Crystal record: Pd8Zn3P2 (Cmmm)

The starting structure is a calculated one from the Alexandria database (agm005646028).

We optimised the atoms and lattice with plane-wave r2SCAN in VASP, keeping the symmetry. For comparison we relaxed it with PBEsol (VASP) and the machine-learned potential PET-OMAD-S.

Computing times, on virtual CPUs of a shared Intel Xeon server
Method | k-points | One run
r2SCAN (VASP) | 5×5×8 | 4.2 min on 6 CPUs
PBEsol (VASP) | 5×5×8 | 3.1 min on 2 CPUs
PET-OMAD-S | n/a | under 1 s on 1 CPU
One run is the wall time to compute the 13-atom cell from scratch, at fixed geometry with those k-points, plus any analysis of its bands, orbitals and charges, which differs between methods.

The formation energy's elemental references include orthorhombic P. The density of states is a broadened average over interpolated bands, and can be 20% or more from the value at the Fermi level itself.

data_Pd8Zn3P2
_symmetry_space_group_name_H-M 'Cmmm'
_symmetry_Int_Tables_number 65
_cell_length_a 7.668
_cell_length_b 12.776
_cell_length_c 4.057
_cell_angle_alpha 90
_cell_angle_beta 90
_cell_angle_gamma 90
loop_
_atom_site_label
_atom_site_fract_x
_atom_site_fract_y
_atom_site_fract_z
P1 0 0.2549 0.5
Zn1 0 0.5 0.5
Zn2 0.2102 0 0
Pd1 0 0.1584 0
Pd2 0 0.3778 0
Pd3 0.2463 0.1362 0.5

Property | Method and value
Formation energy (eV/atom) | r2SCAN gives −0.467, PBEsol gives −0.461, PET-OMAD-S gives −0.481
Volume per atom (Å³) | r2SCAN gives 15.29, PBEsol gives 14.94, PET-OMAD-S gives 14.80
Bulk modulus (GPa) | PBEsol gives 148, PET-OMAD-S gives 155
Density of states within 0.4 eV of E_F (states/eV per atom) | r2SCAN gives 0.26, PBEsol gives 0.26
Highest phonon at Γ (cm⁻¹) | PBEsol gives 352, PET-OMAD-S gives 325

It has no band gap in r2SCAN.

At 0 K, PBEsol finds no imaginary vibration at the zone centre.